Computed properties of Ga4Al3PAs6 (R3m)

The starting structure is that of GaAs (F-43m), with 3/7 of the Ga replaced by Al and 1/7 of the As replaced by P in one ordered arrangement.

PBEsol: plane-wave DFT (VASP), gave the structure
PET-OMat-S+D3(BJ): machine-learned potential, relaxed for itself

Computing times, on virtual CPUs of a shared server
Method | k-points | One run
PBEsol (VASP) | 7×7×7 | 3.2 min on 4 CPUs
LAK (VASP) | 7×7×7 | 58 min on 2 CPUs
PET-OMat-S+D3(BJ) | n/a | under 1 s on 1 CPU
One run is the wall time to compute the 14-atom cell from scratch, at fixed geometry with those k-points, plus any analysis of its bands, orbitals and charges, which differs between methods.

The formation energy's elemental references include orthorhombic P. The hardness isn't simulated, but is estimated as 0.151 times the shear modulus, by Teter's empirical rule. In tests on known covalent crystals, that was typically within 20% of the measured hardness, and at times 50% off. It leaves out the hardening of real samples by alloying, dopants and other defects.

Property | PBEsol | PET-OMat-S+D3(BJ)
Formation energy (eV/atom) | −0.373 | −0.355
Bulk modulus (GPa) | 72 | 71
Vickers hardness estimate (GPa) | 6.4 | 6.1
Shear modulus (GPa) | 42 | 41

At 0 K, PBEsol finds no imaginary vibration at the zone centre.

Trigonal, R3m (No. 160, hexagonal axes), with a = 3.989 Å, c = 68.360 Å
Al 3a (0, 0, 0.7135), 3a (0, 0, 0.4283), 3a (0, 0, 0.2867)
P 3a (0, 0, 0.3214)
Ga 3a (0, 0, 0.9988), 3a (0, 0, 0.1430), 3a (0, 0, 0.8575), 3a (0, 0, 0.5721)
As 3a (0, 0, 0.0347), 3a (0, 0, 0.7495), 3a (0, 0, 0.4642), 3a (0, 0, 0.1789), 3a (0, 0, 0.8934), 3a (0, 0, 0.6080)